Relaxed structures: MgCdZn2O4

Biaxial strain was applied to MgCdZn2O4 in the (11-20) plane. Positive strain is tensile. Indices refer to the conventional cell of the ordered crystal (P3m1). The atoms and the rest of the lattice relaxed, so that the only stress is the imposed one.

MgCdZn2O4 (P3m1), -1% biaxial strain in the (11-20) plane, relaxed in PBEsol (VASP):
{"group": "Cm", "cell": {"a": 5.683, "b": 3.355, "c": 10.724, "beta": 90.0}, "sites": [["Cd", "2a", 0.1648, 0.5, 0.5053], ["Mg", "2a", 0.0007, 0, 0.2337], ["O", "2a", 0.0024, 0, 0.9473], ["O", "2a", 0.0029, 0, 0.4157], ["O", "2a", 0.1641, 0.5, 0.1832], ["O", "2a", 0.1647, 0.5, 0.7108], ["Zn", "2a", 0.0015, 0, 0.7638], ["Zn", "2a", 0.1654, 0.5, 0.0009]]}

MgCdZn2O4 (P3m1), +1% biaxial strain in the (11-20) plane, relaxed in PBEsol (VASP):
{"group": "Cm", "cell": {"a": 5.798, "b": 3.276, "c": 10.941, "beta": 90.0}, "sites": [["Cd", "2a", 0.3318, 0, 0.4936], ["Mg", "2a", 0.0008, 0, 0.7646], ["O", "2a", 0.0022, 0, 0.0543], ["O", "2a", 0.0028, 0, 0.5849], ["O", "2a", 0.3312, 0, 0.8181], ["O", "2a", 0.3312, 0, 0.291], ["Zn", "2a", 0.001, 0, 0.235], ["Zn", "2a", 0.3322, 0, 0.9978]]}

MgCdZn2O4 (P3m1), +2% biaxial strain in the (11-20) plane, relaxed in PBEsol (VASP):
{"group": "Cm", "cell": {"a": 5.855, "b": 3.241, "c": 11.049, "beta": 90.0}, "sites": [["Cd", "2a", 0.3302, 0, 0.4932], ["Mg", "2a", 0.0015, 0, 0.7639], ["O", "2a", 0.0043, 0, 0.055], ["O", "2a", 0.0049, 0, 0.5851], ["O", "2a", 0.3293, 0, 0.8186], ["O", "2a", 0.3296, 0, 0.2918], ["Zn", "2a", 0.0022, 0, 0.2345], ["Zn", "2a", 0.3314, 0, 0.9972]]}

MgCdZn2O4 (P3m1), +2% biaxial strain in the (11-20) plane, other dimensions held, relaxed in PBEsol (VASP):
{"group": "Cm", "cell": {"a": 5.855, "b": 3.314, "c": 11.049, "beta": 90.0}, "sites": [["Cd", "2a", 0.3319, 0, 0.4943], ["Mg", "2a", 0.0007, 0, 0.7643], ["O", "2a", 0.002, 0, 0.0544], ["O", "2a", 0.0024, 0, 0.5842], ["O", "2a", 0.3315, 0, 0.8182], ["O", "2a", 0.3315, 0, 0.2912], ["Zn", "2a", 0.0008, 0, 0.2349], ["Zn", "2a", 0.3325, 0, 0.9977]]}
